Relaxed structures: In2Al4AsPSb4

In In2Al4AsPSb4, every Al atom was replaced by B or Ga. Each began in the structure of In2Al4AsPSb4, and the atoms and the lattice relaxed within its symmetry.

In2B4AsPSb4 (Cm), relaxed in PBEsol (VASP):
{"group": "Cm", "cell": {"a": 24.565, "b": 3.386, "c": 5.893, "beta": 94.74}, "sites": [["As", "2a", 0.1546, 0.5, 0.7042], ["B", "2a", 0.1807, 0.5, 0.3686], ["B", "2a", 0.1821, 0, 0.8887], ["B", "2a", 0.313, 0, 0.5912], ["B", "2a", 0.3145, 0.5, 0.0952], ["In", "2a", 0.0414, 0.5, 0.6638], ["In", "2a", 0.0468, 0, 0.1636], ["P", "2a", 0.1575, 0, 0.2012], ["Sb", "2a", 0.2741, 0.5, 0.4106], ["Sb", "2a", 0.2758, 0, 0.9135], ["Sb", "2a", 0.4041, 0, 0.6112], ["Sb", "2a", 0.4054, 0.5, 0.1384]]}

In2Ga4AsPSb4 (Cm), relaxed in PBEsol (VASP):
{"group": "Cm", "cell": {"a": 22.44, "b": 4.289, "c": 7.428, "beta": 109.32}, "sites": [["As", "2a", 0.3685, 0, 0.3691], ["Ga", "2a", 0.1689, 0, 0.5006], ["Ga", "2a", 0.171, 0.5, 0.0057], ["Ga", "2a", 0.3378, 0, 0.9962], ["Ga", "2a", 0.3379, 0.5, 0.5127], ["In", "2a", 0.489, 0.5, 0.9874], ["In", "2a", 0.4922, 0, 0.4942], ["P", "2a", 0.3688, 0.5, 0.8681], ["Sb", "2a", 0.0451, 0, 0.3761], ["Sb", "2a", 0.0463, 0.5, 0.8824], ["Sb", "2a", 0.2119, 0, 0.8764], ["Sb", "2a", 0.2125, 0.5, 0.3811]]}

In2Ga4AsPSb4 (Cm), held on the lattice of In2Al4AsPSb4, relaxed in r2SCAN (VASP):
{"group": "Cm", "cell": {"a": 22.574, "b": 4.314, "c": 7.461, "beta": 109.26}, "sites": [["As", "2a", 0.3691, 0, 0.3703], ["Ga", "2a", 0.169, 0, 0.5006], ["Ga", "2a", 0.1706, 0.5, 0.005], ["Ga", "2a", 0.3372, 0, 0.9968], ["Ga", "2a", 0.3374, 0.5, 0.5122], ["In", "2a", 0.4896, 0.5, 0.988], ["In", "2a", 0.4926, 0, 0.4937], ["P", "2a", 0.3693, 0.5, 0.8687], ["Sb", "2a", 0.0453, 0, 0.3764], ["Sb", "2a", 0.0461, 0.5, 0.8815], ["Sb", "2a", 0.2117, 0, 0.8764], ["Sb", "2a", 0.2122, 0.5, 0.3805]]}

In2Ga4AsPSb4 (Cm), held on the lattice of In2Al4AsPSb4, relaxed in PBEsol (VASP):
{"group": "Cm", "cell": {"a": 22.5, "b": 4.303, "c": 7.437, "beta": 109.23}, "sites": [["As", "2a", 0.1313, 0.5, 0.6306], ["Ga", "2a", 0.1621, 0, 0.4874], ["Ga", "2a", 0.1623, 0.5, 0.0038], ["Ga", "2a", 0.3291, 0, 0.9945], ["Ga", "2a", 0.3312, 0.5, 0.4996], ["In", "2a", 0.0077, 0.5, 0.5059], ["In", "2a", 0.0109, 0, 0.0127], ["P", "2a", 0.131, 0, 0.1318], ["Sb", "2a", 0.2876, 0, 0.6189], ["Sb", "2a", 0.2881, 0.5, 0.1236], ["Sb", "2a", 0.4537, 0, 0.1176], ["Sb", "2a", 0.455, 0.5, 0.6239]]}
